Orthorhombic Ag2BiSbSe4 from first principles

The starting structure is a calculated one from the Alexandria database (agm004821413).

Method
We optimised the atoms and lattice with plane-wave HSE06 in our DFT code, keeping the symmetry. We then ran r2SCAN+SOC (our DFT code) on the result. For comparison we relaxed it with r2SCAN (our DFT code).

Computing times, on virtual CPUs of a shared AMD EPYC server
Method | k-points | One run
HSE06 (our DFT code) | 4×4×4 | 71 s on 8 CPUs
HSE06 (VASP) | 2×2×2 | not given
r2SCAN (our DFT code) | 4×4×4 | 54 s on 2 CPUs
r2SCAN+SOC (our DFT code) | 4×4×4 | 64 s on 6 CPUs
HSE12s (our DFT code) | 2×2×2 | 73 s on 2 CPUs
One run is the wall time to compute the 16-atom cell from scratch, at fixed geometry with those k-points, plus any analysis of its bands, orbitals and charges, which differs between methods. Semilocal runs correct the energies, forces and stresses of HSE06 (VASP) for a coarse k-mesh, and a single run's time leaves them out.

Structure
data_Ag2BiSbSe4
_symmetry_space_group_name_H-M 'Imma'
_symmetry_Int_Tables_number 74
_cell_length_a 8.175
_cell_length_b 8.241
_cell_length_c 11.61
_cell_angle_alpha 90
_cell_angle_beta 90
_cell_angle_gamma 90
loop_
_atom_site_label
_atom_site_fract_x
_atom_site_fract_y
_atom_site_fract_z
Se1 0 0.502 0.2473
Se2 0.2446 0.75 0.0011
Ag1 0 0 0
Ag2 0.25 0.25 0.25
Sb1 0.25 0.25 0.75
Bi1 0 0 0.5

Ag has 6 Se at 2.87 to 2.92 Å; Bi has 6 Se at 2.93 Å; Sb has 6 Se at 2.89 Å.

Properties
Band gap (eV): HSE06 gives 0.65, r2SCAN gives 0.39, r2SCAN+SOC gives 0.34
Formation energy (eV/atom): HSE06 gives −0.251, r2SCAN gives −0.262
Volume per atom (Å³): HSE06 gives 24.44, r2SCAN gives 24.41

In HSE06 the gap is indirect; the valence edge is mainly Se p. PBEsol in our DFT code disagrees on the band gap, giving 0.00 eV. SG4 typically makes a semiconductor's gap 1.2 eV too narrow. SG4 in the program VASP disagrees on the band gap, giving 0.09 eV.

Stability
At 0 K, PBEsol in our DFT code finds no imaginary vibration at the zone centre.